Relaxed structures: HgS

In HgS, one Hg atom in 12 was replaced by Na, V or Ir. All runs used one cell of 24 atoms, in which the atoms and the lattice relaxed.

HgS (P3221), relaxed in vdW-DF2 (VASP):
{"group": "P3_221", "cell": {"a": 4.464, "c": 10.024}, "sites": [["Hg", "3a", 0, 0.2506, "1/3"], ["S", "3b", 0, 0.5316, "5/6"]]}

Na substituting for Hg in HgS (P3221), 1 in 12, relaxed in r2SCAN+rVV10 (our DFT code):
24
Lattice="4.0851 -7.0632 0.1304 4.0851 7.0632 -0.1304 0 -0.1639 9.6281" pbc="T T T"
Hg 3.483 5.964 -0.051
S 4.093 -3.426 1.594
S 1.982 -0.027 1.605
S 6.077 -0.027 1.605
S 4.093 3.371 1.616
Hg 3.397 1.005 3.249
Hg 3.483 -6.019 3.26
Hg 1.475 -2.604 3.275
Hg 5.547 -2.582 3.342
S 5.107 -5.166 4.753
S 5.076 1.683 4.832
S 3.118 5.258 4.799
S 3.043 -1.818 4.89
Hg 3.303 -3.677 6.426
Na 1.243 -0.109 6.419
Hg 5.287 -0.109 6.419
Hg 3.303 3.458 6.412
S 3.043 1.6 7.948
S 3.118 -5.476 8.038
S 5.076 -1.901 8.005
S 5.107 4.947 8.085
Hg 5.547 2.364 9.495
Hg 3.397 -1.223 9.588
Hg 1.475 2.386 9.563

Na substituting for Hg in HgS (P3221), 1 in 12, relaxed in rVV10 (our DFT code):
24
Lattice="4.1669 -7.1996 0.1177 4.1669 7.1996 -0.1177 0 -0.1471 9.775" pbc="T T T"
Hg 3.555 6.098 -0.056
S 4.163 -3.505 1.612
S 2.022 -0.025 1.629
S 6.202 -0.025 1.629
S 4.163 3.456 1.646
Hg 5.656 4.567 3.206
Hg 3.555 -6.147 3.314
Hg 3.476 1.026 3.293
Hg 5.658 -2.634 3.372
S 5.202 -5.276 4.836
S 5.182 1.731 4.905
S 3.175 5.369 4.869
S 3.102 -1.836 4.958
Hg 3.36 -3.734 6.519
Na 1.332 -0.098 6.517
Hg 5.395 -0.098 6.517
Hg 3.36 3.538 6.515
S 5.182 -1.927 8.129
S 3.102 1.64 8.075
S 3.175 -5.565 8.164
S 5.202 5.08 8.198
Hg 3.476 -1.222 9.74
Hg 5.658 2.438 9.661
Hg 5.656 -4.763 9.827

Na substituting for Hg in HgS (P3221), 1 in 12, relaxed in vdW-DF2 (VASP):
24
Lattice="4.4186 -7.5081 0.1798 4.4186 7.5081 -0.1798 0 -0.2328 10.1013" pbc="T T T"
Hg 3.835 6.448 -0.127
S 4.536 -3.648 1.713
S 2.249 -0.039 1.684
S 6.705 -0.039 1.684
S 4.536 3.571 1.654
Hg 6.04 4.628 3.291
Hg 3.756 0.926 3.392
Hg 3.835 -6.526 3.494
Hg 6.074 -2.877 3.515
S 3.295 5.479 5.008
S 5.439 -5.639 5.088
S 5.415 1.684 5.071
S 3.187 -2.03 5.175
Na 1.453 -0.155 6.734
Hg 5.596 -0.155 6.734
Hg 3.445 3.653 6.715
Hg 3.445 -3.963 6.753
S 3.187 1.72 8.294
S 5.415 -1.994 8.397
S 5.439 5.328 8.38
S 3.295 -5.79 8.461
Hg 6.074 2.567 9.954
Hg 3.756 -1.236 10.076
Hg 6.04 -4.938 10.177

V substituting for Hg in HgS (P3221), 1 in 12, spin-polarized, relaxed in r2SCAN+rVV10 (our DFT code):
24
Lattice="4.2193 -6.8356 0.3383 4.2193 6.8356 -0.3383 0 -0.4492 9.5728" pbc="T T T"
Hg 3.667 5.764 -0.283
S 4.335 3.197 1.333
S 2.081 -0.075 1.595
S 6.374 -0.075 1.595
S 4.335 -3.347 1.858
Hg 5.703 4.276 2.974
Hg 3.591 0.802 3.214
Hg 5.946 -2.477 3.39
Hg 3.667 -5.913 3.474
S 5.239 1.502 4.779
S 3.285 4.959 4.769
S 5.222 -5.25 5.109
S 2.754 -1.628 5.115
Hg 3.44 3.022 6.348
Hg 3.44 -3.621 6.416
V 1.016 -0.299 6.382
Hg 5.423 -0.299 6.382
S 2.754 1.029 7.648
S 5.222 4.651 7.654
S 3.285 -5.557 7.995
S 5.239 -2.101 7.985
Hg 5.946 1.878 9.374
Hg 3.591 -1.401 9.55
Hg 5.703 -4.875 9.789

V substituting for Hg in HgS (P3221), 1 in 12, spin-polarized, relaxed in rVV10 (our DFT code):
24
Lattice="4.2892 -6.97 0.3317 4.2892 6.97 -0.3317 0 -0.4417 9.7155" pbc="T T T"
Hg 1.5 2.426 -0.114
S 4.394 3.266 1.348
S 2.113 -0.074 1.619
S 6.48 -0.074 1.619
S 4.394 -3.413 1.891
Hg 3.665 0.843 3.246
Hg 1.5 -2.573 3.353
Hg 6.051 -2.496 3.42
Hg 3.726 -6.023 3.53
S 5.345 1.554 4.846
S 3.353 5.076 4.847
S 5.307 -5.378 5.215
S 2.766 -1.592 5.214
Hg 3.486 3.07 6.44
Hg 3.486 -3.659 6.514
V 1.054 -0.294 6.477
Hg 5.531 -0.294 6.477
S 2.766 1.003 7.74
S 5.307 4.789 7.739
S 3.353 -5.665 8.107
S 5.345 -2.143 8.108
Hg 3.726 5.434 9.424
Hg 6.051 1.907 9.534
Hg 3.665 -1.432 9.708

Ir substituting for Hg in HgS (P3221), 1 in 12, spin-polarized, relaxed in r2SCAN+rVV10 (our DFT code):
24
Lattice="4.1013 -7.1171 -0.0024 4.1013 7.1171 0.0024 0 0.0037 9.5156" pbc="T T T"
Hg 5.368 -4.595 0.045
Hg 3.628 -1.024 0.043
S 3.974 3.565 1.434
S 2.13 0.001 1.586
S 6.286 0.001 1.586
S 3.974 -3.564 1.738
Hg 3.628 1.025 3.129
Hg 5.368 4.596 3.127
Hg 5.542 -2.585 3.213
Hg 3.676 -6.27 3.274
S 7.11 -1.749 4.779
S 5.175 1.812 4.757
S 2.693 -1.632 4.884
S 1.147 1.617 4.914
Hg 3.118 -3.562 6.312
Ir 1.943 0.002 6.344
Hg 5.208 0.002 6.344
Hg 3.118 3.567 6.376
S 1.147 -1.612 7.773
S 2.693 1.637 7.803
S 5.175 -1.807 7.93
S 7.11 1.754 7.908
Hg 3.676 6.275 9.413
Hg 5.542 2.59 9.474

Ir substituting for Hg in HgS (P3221), 1 in 12, spin-polarized, relaxed in rVV10 (our DFT code):
24
Lattice="4.182 -7.247 0.0097 4.182 7.247 -0.0097 0 -0.0124 9.6657" pbc="T T T"
Hg 3.695 -1.049 0.045
Hg 5.516 -4.674 0.055
S 4.056 3.615 1.448
S 2.155 -0.002 1.611
S 6.374 -0.002 1.611
S 4.056 -3.619 1.774
Hg 3.695 1.044 3.177
Hg 5.516 4.67 3.166
Hg 3.716 -6.349 3.325
Hg 5.66 -2.616 3.267
S 7.27 -1.767 4.849
S 5.274 1.849 4.837
S 2.749 -1.623 5.009
S 1.155 1.659 4.989
Hg 3.21 -3.633 6.433
Ir 1.863 -0.008 6.444
Hg 5.374 -0.008 6.444
Hg 3.21 3.616 6.455
S 1.155 -1.675 7.899
S 2.749 1.606 7.879
S 7.27 1.751 8.039
S 5.274 -1.865 8.051
Hg 5.66 2.599 9.621
Hg 3.716 6.332 9.563

Ir substituting for Hg in HgS (P3221), 1 in 12, spin-polarized, relaxed in vdW-DF2 (VASP):
24
Lattice="4.4442 -7.5833 0.0276 4.4442 7.5833 -0.0276 0 -0.0363 10.0141" pbc="T T T"
Hg 5.897 -4.868 0.027
Hg 4.024 -1.005 0.039
S 4.439 3.768 1.528
S 2.461 -0.006 1.669
S 6.917 -0.006 1.669
S 4.439 -3.78 1.811
Hg 4.024 0.993 3.3
Hg 5.897 4.856 3.311
Hg 4.035 -6.75 3.438
Hg 6.076 -2.832 3.361
S 7.665 -1.986 5.032
S 5.586 1.825 5.014
S 1.161 1.628 5.158
S 2.801 -1.667 5.273
Hg 3.195 3.688 6.624
Hg 3.195 -3.736 6.728
Ir 1.845 -0.024 6.676
Hg 5.68 -0.024 6.676
S 2.801 1.619 8.079
S 1.161 -1.677 8.194
S 5.586 -1.873 8.338
S 7.665 1.937 8.32
Hg 4.035 6.701 9.915
Hg 6.076 2.783 9.991
